Tetragonal Au2CrF6 from first principles

The starting structure is that of Li2TiF6 (P42/mnm), with Ti replaced by Cr, and Li replaced by Au.

VASP relaxed the atoms and the lattice in PBE+U, with PBE PAW potentials (F, Cr_pv, Au), a 520 eV cutoff, Gaussian smearing of 0.05 eV, U = 3.7 eV on Cr d and 5×5×2 k-points along the computed cell's own vectors. r2SCAN was run once at that geometry, with no U, from the same starting spins. Its potential for Cr has the 3p shell in the core. The spins are collinear and spin–orbit coupling is left out, so no moment has an orbital part. An atom's moment is the part within a sphere round it, so the atoms' moments needn't add up to the cell's. In a test, such moments on V to Ni lay typically 0.2 to 0.4 μB from measured ordered moments. In a test, a search of spin orders like the one below ended with antiparallel spins for three in four known antiferromagnets, and with parallel ones for seven in eight ferromagnets.

Computing times, on virtual CPUs of a shared Intel Xeon server
Method | k-points | Work | Runs | Total CPU time
PBE+U (VASP) | 5×5×2 | 1 cell of 18 atoms, relaxed | 5 | 3.2 h
r2SCAN (VASP) | 5×5×2 | 1 cell of 18 atoms, fixed geometry | 1 | 1.9 h
A total includes any relaxation, mostly from another method's geometry, and further runs for band edges, spin states, other properties or references, whose cells and meshes can differ.

A machine-learned potential finds that the relaxed structure, once disturbed, distorts and gains about 80 meV per atom or more. In a metal, r2SCAN tends to overstate moments. The PBE+U formation energy is against the pure elements, each relaxed by the same method but with no U on Cr. It includes the fitted corrections of Wang et al. (2021) that the Materials Project uses: −0.462 eV for each F and −1.999 eV for each Cr. In a test on known compounds, such values lay typically 0.05 eV per atom from measured enthalpies, and over 0.18 in one case of ten. It doesn't show whether the crystal is stable against other compounds.

The crystal is tetragonal (P42/mnm). Its 18-atom cell in JSON:
{"lattice_angstrom": [[5.0759, 0.0, 0.0], [0.0, 5.0759, 0.0], [0.0, 0.0, 10.6859]], "species": ["F", "F", "F", "F", "F", "F", "F", "F", "F", "F", "F", "F", "Cr", "Cr", "Au", "Au", "Au", "Au"], "fractional": [[0.2335, 0.7665, 0.5], [0.6851, 0.6851, 0.639], [0.2665, 0.2665, 0.0], [0.7335, 0.7335, 0.0], [0.7665, 0.2335, 0.5], [0.1851, 0.8149, 0.861], [0.3149, 0.3149, 0.361], [0.6851, 0.6851, 0.361], [0.8149, 0.1851, 0.861], [0.8149, 0.1851, 0.139], [0.1851, 0.8149, 0.139], [0.3149, 0.3149, 0.639], [0.0, 0.0, 0.0], [0.5, 0.5, 0.5], [0.0, 0.0, 0.3401], [0.5, 0.5, 0.8401], [0.5, 0.5, 0.1599], [0.0, 0.0, 0.6599]]}

Spin moments in μB, in the same order of atoms:
PBE+U: −0.03 −0.06 −0.03 −0.03 −0.03 −0.06 −0.06 −0.06 −0.06 −0.06 −0.06 −0.06 2.92 2.92 −0.35 −0.35 −0.35 −0.35
r2SCAN: 0.01 0.00 0.01 0.01 0.01 0.00 0.00 0.00 0.00 0.00 0.00 0.00 2.85 2.85 0.05 0.05 0.05 0.05

Net spin moment of the 18-atom cell: PBE+U gives 4.00 μB, r2SCAN gives 6.15 μB
Formation energy: PBE+U gives −1.761 eV/atom
Volume: PBE+U gives 15.30 Å³ per atom

In PBE+U the state given has antiparallel spins that don't cancel, and no gap or one of under 0.1 eV. Its spins started with sizes of 4 μB on Cr. The crystal was first relaxed from a start with parallel spins, and one other pattern of signs was then tried at that geometry. The first state is the one given. The other had antiparallel spins that cancel, and lay 38 meV per atom of Cr above it. An order that wasn't tried may lie lower. The relaxation kept the symmetry of the atoms and their starting spins. Any distortions of under 0.02 Å were then averaged out. r2SCAN reached another spin state than PBE+U did.